Relaxed structures: CaCdF4

In CaCdF4, one Ca atom in 4 was replaced by Ag or Sb. All runs used one cell of 24 atoms, in which the atoms and the lattice relaxed.

CaCdF4 (Pmmn), relaxed in PBE (GPAW):
{"group": "Pmmn", "origin": 2, "cell": {"a": 3.88, "b": 5.495, "c": 7.782}, "sites": [["Ca", "2a", 0.25, 0.25, 0.8745], ["Cd", "2a", 0.25, 0.25, 0.3763], ["F", "4e", 0.25, 0.0007, 0.1257], ["F", "4e", 0.25, 0.5003, 0.6245]]}

Ag substituting for Ca in CaCdF4 (Pmmn), 1 in 4, spin-polarized, relaxed in PBE (GPAW):
{"group": "Fmm2", "cell": {"a": 7.544, "b": 11.018, "c": 16.069}, "sites": [["Ag", "4a", 0, 0, 0.9375], ["Ca", "4a", 0, 0, 0.4374], ["Ca", "8b", 0.25, 0.25, 0.0649], ["Cd", "4a", 0, 0, 0.187], ["Cd", "4a", 0, 0, 0.6888], ["Cd", "8b", 0.25, 0.25, 0.3093], ["F", "8c", 0, 0.1222, 0.317], ["F", "8c", 0, 0.1226, 0.5566], ["F", "8c", 0, 0.1299, 0.0726], ["F", "8c", 0, 0.1322, 0.8044], ["F", "16e", 0.2307, 0.1248, 0.9375], ["F", "16e", 0.248, 0.1253, 0.6874]]}

Sb substituting for Ca in CaCdF4 (Pmmn), 1 in 4, relaxed in PBE (GPAW):
{"group": "Fmm2", "cell": {"a": 7.771, "b": 11.109, "c": 15.946}, "sites": [["Ca", "4a", 0, 0, 0.4369], ["Ca", "8b", 0.25, 0.25, 0.0645], ["Cd", "4a", 0, 0, 0.1916], ["Cd", "4a", 0, 0, 0.6822], ["Cd", "8b", 0.25, 0.25, 0.3065], ["F", "8c", 0, 0.1184, 0.8206], ["F", "8c", 0, 0.1264, 0.063], ["F", "8c", 0, 0.1268, 0.556], ["F", "8c", 0, 0.1277, 0.3159], ["F", "16e", 0.2437, 0.1226, 0.9394], ["F", "16e", 0.2439, 0.1253, 0.6859], ["Sb", "4a", 0, 0, 0.9351]]}
